Relaxed structures: In2GaSb3

One point defect at a time was put into In2GaSb3: In-on-Ga antisite; Li interstitial. The perfect cell has 24 atoms. Its lattice was held, and the atoms relaxed.

A neutral Li interstitial in In2GaSb3 (P3m1), 24-atom cell, relaxed in PBEsol (VASP):
{"group": "P3m1", "cell": {"a": 9.033, "c": 11.084}, "sites": [["Ga", "1a", 0, 0, 0.0023], ["Ga", "3d", 0.0019, 0.5009, 0.9989], ["In", "1b", "1/3", "2/3", 0.6658], ["In", "1c", "2/3", "1/3", 0.3132], ["In", "3d", 0.1675, 0.335, 0.3206], ["In", "3d", 0.338, 0.169, 0.6712], ["Li", "1a", 0, 0, 0.5032], ["Sb", "1a", 0, 0, 0.7607], ["Sb", "1b", "1/3", "2/3", 0.4133], ["Sb", "1c", "2/3", "1/3", 0.0619], ["Sb", "3d", 0.0032, 0.5016, 0.7598], ["Sb", "3d", 0.1666, 0.3333, 0.0676], ["Sb", "3d", 0.3379, 0.169, 0.4142]]}
